Monoclinic GaAl5N6 from first principles

GaAl5N6 was derived from GaAl5P6 (Pm; itself made from AlP by substitution) by replacing P by N.

Method
The geometry is from PBEsol (VASP, 520 eV cutoff) under symmetry constraints. Single-point runs followed with the hybrid PBE0@PBE (GPAW). Values from the machine-learned potential PET-OMAD-S follow a separate relaxation.

Computing times, on virtual CPUs of a shared server
Method | k-points | One run
PBEsol (VASP) | 4×7×3 | not given
r2SCAN (GPAW) | 4×7×3 | 4.5 min on 2 CPUs
PBE0@PBE (GPAW) | 3×4×2 | 1.8 min on 2 CPUs
PET-OMAD-S | n/a | under 1 s on 1 CPU
One run is the wall time to compute the 12-atom cell from scratch, at fixed geometry with those k-points, plus any analysis of its bands, orbitals and charges, which differs between methods.

The PBE0@PBE k-mesh misses a band edge, which was reached by a step of 0.39 eV along the PBEsol bands.

Structure
The crystal is monoclinic (Pm). Its primitive cell in extended XYZ format, in Å:
12
Lattice="-5.3833 0 0.0024 0 3.1107 0 0.0034 0 -7.6163" pbc="T T T"
Al -2.691 1.555 -7.613
Al -3.583 0 -2.537
Al -4.478 1.555 -5.059
Al -0.9 1.555 -2.557
Al -1.799 0 -5.077
N -0.935 1.555 -0.669
N -3.55 0 -0.644
N -4.481 1.555 -3.161
N -5.379 0 -5.661
N -1.796 0 -3.183
N -2.691 1.555 -5.714
Ga -5.379 0 -7.613

Stability
At 0 K, PBEsol finds no imaginary vibration at the zone centre.

Properties
Property | Method and value
Band gap (eV) | PBEsol gives 3.09, PBE0@PBE gives 5.12
Formation energy (eV/atom) | PBEsol gives −1.350, PET-OMAD-S gives −1.329
Volume per atom (Å³) | PBEsol gives 10.63, PET-OMAD-S gives 10.64
Mean static permittivity | PBEsol gives 8.7
Bulk modulus (GPa) | PBEsol gives 200, PET-OMAD-S gives 192

In PBEsol the gap is nearly direct; the valence edge is mainly N p; the conduction edge is mainly Al p and N s.